Relaxed structures: SiC2N4

In SiC2N4, one C atom in 8 was replaced by B, Al or Ga. All runs used one cell of 28 atoms, in which the atoms and the lattice relaxed.

SiC2N4 (Pn-3m), relaxed in PBE (VASP):
{"group": "Pn-3m", "origin": 2, "cell": {"a": 6.684}, "sites": [["C", "4c", 0, 0, 0.5], ["N", "8e", 0.1045, 0.1045, 0.3955], ["Si", "2a", 0.25, 0.25, 0.25]]}

SiC2N4 (Pn-3m), relaxed in RPBE (SIESTA):
{"group": "Pn-3m", "origin": 2, "cell": {"a": 6.748}, "sites": [["C", "4c", 0, 0, 0.5], ["N", "8e", 0.1051, 0.1051, 0.3949], ["Si", "2a", 0.25, 0.25, 0.25]]}

B substituting for C in SiC2N4 (Pn-3m), 1 in 8, spin-polarized, relaxed in PBE (VASP):
{"group": "R-3m", "cell": {"a": 9.639, "c": 22.106}, "sites": [["B", "3a", 0, 0, 0], ["C", "3b", 0, 0, 0.5], ["C", "9d", 0, 0.5, 0.5], ["C", "9e", 0, 0.5, 0], ["N", "6c", 0, 0, 0.0592], ["N", "6c", 0, 0, 0.4452], ["N", "18h", 0.0944, 0.1888, 0.8375], ["N", "18h", 0.0952, 0.1905, 0.343], ["Si", "6c", 0, 0, 0.1344], ["Si", "6c", 0, 0, 0.3688]]}

B substituting for C in SiC2N4 (Pn-3m), 1 in 8, spin-polarized, relaxed in RPBE (SIESTA):
{"group": "R-3m", "cell": {"a": 9.756, "c": 21.855}, "sites": [["B", "3b", 0, 0, 0.5], ["C", "3a", 0, 0, 0], ["C", "9d", 0, 0.5, 0.5], ["C", "9e", 0, 0.5, 0], ["N", "6c", 0, 0, 0.0563], ["N", "6c", 0, 0, 0.4393], ["N", "18h", 0.0939, 0.1877, 0.334], ["N", "18h", 0.0942, 0.1885, 0.839], ["Si", "6c", 0, 0, 0.1339], ["Si", "6c", 0, 0, 0.3628]]}

Al substituting for C in SiC2N4 (Pn-3m), 1 in 8, spin-polarized, relaxed in PBE (VASP):
{"group": "R-3m", "cell": {"a": 9.582, "c": 22.72}, "sites": [["Al", "3a", 0, 0, 0], ["C", "3b", 0, 0, 0.5], ["C", "9d", 0, 0.5, 0.5], ["C", "9e", 0, 0.5, 0], ["N", "6c", 0, 0, 0.074], ["N", "6c", 0, 0, 0.4467], ["N", "18h", 0.0947, 0.1895, 0.8237], ["N", "18h", 0.0962, 0.1925, 0.3475], ["Si", "6c", 0, 0, 0.1467], ["Si", "6c", 0, 0, 0.3722]]}

Al substituting for C in SiC2N4 (Pn-3m), 1 in 8, spin-polarized, relaxed in RPBE (SIESTA):
{"group": "R-3m", "cell": {"a": 9.675, "c": 22.808}, "sites": [["Al", "3a", 0, 0, 0], ["C", "3b", 0, 0, 0.5], ["C", "9d", 0, 0.5, 0.5], ["C", "9e", 0, 0.5, 0], ["N", "6c", 0, 0, 0.0745], ["N", "6c", 0, 0, 0.4461], ["N", "18h", 0.0945, 0.189, 0.8226], ["N", "18h", 0.0954, 0.1909, 0.3465], ["Si", "6c", 0, 0, 0.1477], ["Si", "6c", 0, 0, 0.3717]]}
